Relaxed structures: Ni3Te2Se4

Films of Ni3Te2Se4 with (110) faces were cut to different thicknesses. Each has the bulk's composition, and bare surfaces. Indices refer to the conventional cell of the ordered crystal (C2/m). The in-plane lattice was held at the bulk's, and all atoms relaxed.

The (110) surface of Ni3Te2Se4 (C2/m), 3.6 Å film, relaxed in r2SCAN:
9
Lattice="4.9937 0.0091 0 -0.0013 9.5905 0 0 0 16.3114" pbc="T T F"
Se 3.629 1.987 6.893
Se 3.631 9.063 6.898
Te 1.19 5.524 7.42
Ni 0.001 0.725 8.156
Ni 2.498 3.494 8.155
Ni 2.497 7.556 8.156
Te 3.805 5.525 8.892
Se 1.365 1.987 9.413
Se 1.366 9.063 9.418

The (110) surface of Ni3Te2Se4 (C2/m), 3.6 Å film, relaxed in PBEsol:
9
Lattice="4.9084 0 0 -0.0186 9.4497 0 0 0 16.3114" pbc="T T F"
Se 3.553 1.964 6.898
Se 3.536 8.92 6.892
Te 1.152 5.437 7.381
Ni 0 0.714 8.156
Ni 2.448 3.465 8.157
Ni 2.442 7.414 8.155
Te 3.738 5.441 8.93
Se 1.354 1.959 9.419
Se 1.337 8.914 9.413

The (110) surface of Ni3Te2Se4 (C2/m), 7.2 Å film, relaxed in r2SCAN:
18
Lattice="4.9937 0.0091 0 -0.0013 9.5905 0 0 0 19.9158" pbc="T T F"
Se 3.649 9.206 6.719
Te 1.388 5.046 7.304
Ni 2.406 7.439 7.329
Se 4.052 2.801 7.678
Ni 4.88 0.727 8.405
Se 0.923 8.272 8.778
Te 3.81 6.329 8.967
Ni 2.682 3.951 9.271
Se 1.509 1.871 9.624
Se 3.488 0.313 10.292
Ni 2.315 7.824 10.645
Te 1.186 5.445 10.949
Se 4.073 3.502 11.138
Ni 0.117 1.458 11.511
Se 0.944 8.973 12.238
Ni 2.591 4.336 12.587
Te 3.608 6.729 12.612
Se 1.347 2.569 13.197

The (110) surface of Ni3Te2Se4 (C2/m), 7.2 Å film, relaxed in PBEsol:
18
Lattice="4.9084 0 0 -0.0186 9.4497 0 0 0 19.9158" pbc="T T F"
Se 3.604 9.047 6.723
Ni 2.353 7.292 7.313
Te 1.292 4.919 7.352
Se 3.967 2.785 7.685
Ni 4.804 0.727 8.4
Se 0.9 8.153 8.755
Te 3.742 6.213 8.982
Ni 2.613 3.879 9.297
Se 1.471 1.856 9.648
Se 3.438 0.287 10.268
Ni 2.277 7.713 10.619
Te 1.148 5.38 10.934
Se 3.989 3.44 11.161
Ni 0.104 1.416 11.516
Se 0.923 8.808 12.231
Ni 2.537 4.301 12.603
Te 3.598 6.674 12.564
Se 1.286 2.546 13.193

The (110) surface of Ni3Te2Se4 (C2/m), 10.8 Å film, relaxed in r2SCAN:
27
Lattice="4.9937 0.0091 0 -0.0013 9.5905 0 0 0 23.5201" pbc="T T F"
Se 3.652 9.212 6.68
Te 1.463 5.004 7.292
Ni 2.457 7.408 7.279
Se 4.068 2.846 7.706
Ni 4.847 0.735 8.369
Se 0.94 8.281 8.684
Te 3.889 6.329 8.898
Ni 2.698 3.935 9.303
Se 1.401 1.87 9.731
Se 3.44 0.354 10.217
Ni 2.371 7.84 10.532
Te 1.332 5.396 10.906
Se 4.003 3.59 11.302
Ni 0.003 1.45 11.76
Se 0.995 8.91 12.218
Te 3.665 7.104 12.614
Ni 2.627 4.66 12.988
Se 1.559 2.556 13.304
Se 3.598 1.039 13.789
Ni 2.3 8.565 14.218
Te 1.108 6.171 14.622
Se 4.058 4.219 14.836
Ni 0.152 2.175 15.151
Se 0.931 0.063 15.814
Ni 2.541 5.092 16.242
Te 3.535 7.496 16.229
Se 1.345 3.288 16.84

The (110) surface of Ni3Te2Se4 (C2/m), 10.8 Å film, relaxed in PBEsol:
27
Lattice="4.9084 0 0 -0.0186 9.4497 0 0 0 23.5201" pbc="T T F"
Se 3.632 9.029 6.698
Te 1.355 4.879 7.343
Ni 2.397 7.258 7.278
Se 3.958 2.824 7.696
Ni 4.771 0.745 8.374
Se 0.918 8.166 8.681
Te 3.806 6.203 8.936
Ni 2.613 3.86 9.327
Se 1.365 1.859 9.76
Se 3.405 0.33 10.219
Ni 2.324 7.72 10.529
Te 1.261 5.33 10.92
Se 3.903 3.526 11.31
Ni 0 1.429 11.76
Se 0.987 8.781 12.21
Te 3.629 6.977 12.6
Ni 2.566 4.587 12.991
Se 1.503 2.527 13.302
Se 3.544 0.998 13.761
Ni 2.277 8.447 14.193
Te 1.084 6.104 14.585
Se 3.972 4.141 14.839
Ni 0.138 2.113 15.146
Se 0.95 0.034 15.824
Ni 2.493 5.049 16.242
Te 3.534 7.428 16.177
Se 1.258 3.278 16.822

The (110) surface of Ni3Te2Se4 (C2/m), 14.4 Å film, relaxed in r2SCAN:
36
Lattice="4.9937 0.0091 0 -0.0013 9.5905 0 0 0 27.1245" pbc="T T F"
Se 3.68 9.205 6.654
Te 1.471 5.012 7.268
Ni 2.478 7.405 7.253
Se 4.056 2.844 7.706
Ni 4.844 0.735 8.368
Se 0.961 8.287 8.655
Te 3.916 6.327 8.874
Ni 2.699 3.953 9.296
Se 1.382 1.881 9.75
Se 3.429 0.363 10.202
Ni 2.381 7.843 10.511
Te 1.356 5.407 10.9
Se 3.99 3.605 11.296
Ni 4.956 1.463 11.746
Se 0.972 8.914 12.19
Te 3.736 7.129 12.544
Ni 2.631 4.635 12.985
Se 1.474 2.543 13.39
Se 3.527 1.091 13.734
Ni 2.368 8.59 14.139
Te 1.263 6.096 14.58
Se 4.027 4.311 14.935
Ni 0.044 2.171 15.378
Se 1.011 0.03 15.829
Te 3.643 7.818 16.225
Ni 2.618 5.382 16.613
Se 1.571 3.271 16.923
Se 3.618 1.754 17.375
Ni 2.3 9.272 17.828
Te 1.083 6.898 18.251
Se 4.038 4.938 18.47
Ni 0.156 2.9 18.756
Se 0.945 0.79 19.419
Ni 2.521 5.82 19.872
Te 3.528 8.213 19.856
Se 1.319 4.02 20.471

The (110) surface of Ni3Te2Se4 (C2/m), 14.4 Å film, relaxed in PBEsol:
36
Lattice="4.9084 0 0 -0.0186 9.4497 0 0 0 27.1245" pbc="T T F"
Se 3.661 9.023 6.683
Te 1.367 4.887 7.331
Ni 2.413 7.257 7.261
Se 3.951 2.821 7.708
Ni 4.769 0.744 8.385
Se 0.936 8.171 8.662
Te 3.825 6.205 8.923
Ni 2.611 3.875 9.331
Se 1.351 1.87 9.786
Se 3.401 0.336 10.217
Ni 2.334 7.72 10.518
Te 1.275 5.336 10.921
Se 3.889 3.538 11.311
Ni 4.879 1.434 11.76
Se 0.978 8.784 12.189
Te 3.682 6.983 12.548
Ni 2.556 4.561 12.994
Se 1.411 2.522 13.391
Se 3.497 1.05 13.734
Ni 2.334 8.46 14.13
Te 1.208 6.039 14.576
Se 3.912 4.238 14.936
Ni 0.029 2.139 15.364
Se 1.02 0.034 15.813
Te 3.615 7.686 16.203
Ni 2.556 5.301 16.607
Se 1.507 3.236 16.908
Se 3.557 1.702 17.339
Ni 2.278 9.147 17.794
Te 1.065 6.817 18.202
Se 3.954 4.85 18.463
Ni 0.14 2.828 18.739
Se 0.958 0.751 19.417
Te 3.523 8.135 19.794
Ni 2.477 5.765 19.863
Se 1.229 3.999 20.441
